Relaxed structures: MgCdZnO3

In MgCdZnO3, one O atom in 18 (next to 3 Cd and 1 Mg) was replaced by N or P. All runs used one cell of 36 atoms, in which the atoms and the lattice relaxed.

N substituting for O (next to 3 Cd and 1 Mg) in MgCdZnO3 (P3m1), 1 in 18, spin-polarized, relaxed in PBEsol (Quantum ESPRESSO):
{"group": "P31m", "cell": {"a": 5.783, "c": 16.445}, "sites": [["Cd", "1a", 0, 0, 0.6519], ["Cd", "2b", "1/3", "2/3", 0.6489], ["Cd", "3c", 0, 0.6744, 0.8404], ["Mg", "1a", 0, 0, 0.025], ["Mg", "2b", "1/3", "2/3", 0.0182], ["Mg", "3c", 0, 0.6641, 0.1752], ["N", "1a", 0, 0, 0.9009], ["O", "1a", 0, 0, 0.2058], ["O", "1a", 0, 0, 0.5167], ["O", "2b", "1/3", "2/3", 0.2083], ["O", "2b", "1/3", "2/3", 0.5146], ["O", "2b", "1/3", "2/3", 0.897], ["O", "3c", 0, 0.6629, 0.0557], ["O", "3c", 0, 0.6636, 0.7077], ["O", "3c", 0, 0.6679, 0.361], ["Zn", "1a", 0, 0, 0.3256], ["Zn", "2b", "1/3", "2/3", 0.3275], ["Zn", "3c", 0, 0.6682, 0.4811]]}

P substituting for O (next to 3 Cd and 1 Mg) in MgCdZnO3 (P3m1), 1 in 18, spin-polarized, relaxed in PBEsol (Quantum ESPRESSO):
{"group": "P31m", "cell": {"a": 5.816, "c": 16.66}, "sites": [["Cd", "1a", 0, 0, 0.6577], ["Cd", "2b", "1/3", "2/3", 0.6385], ["Cd", "3c", 0, 0.6291, 0.8304], ["Mg", "1a", 0, 0, 0.0503], ["Mg", "2b", "1/3", "2/3", 0.0209], ["Mg", "3c", 0, 0.6551, 0.1807], ["O", "1a", 0, 0, 0.2027], ["O", "1a", 0, 0, 0.5195], ["O", "2b", "1/3", "2/3", 0.214], ["O", "2b", "1/3", "2/3", 0.5068], ["O", "2b", "1/3", "2/3", 0.9005], ["O", "3c", 0, 0.6506, 0.7], ["O", "3c", 0, 0.6565, 0.0628], ["O", "3c", 0, 0.6728, 0.3603], ["P", "1a", 0, 0, 0.8996], ["Zn", "1a", 0, 0, 0.323], ["Zn", "2b", "1/3", "2/3", 0.3317], ["Zn", "3c", 0, 0.6757, 0.4792]]}
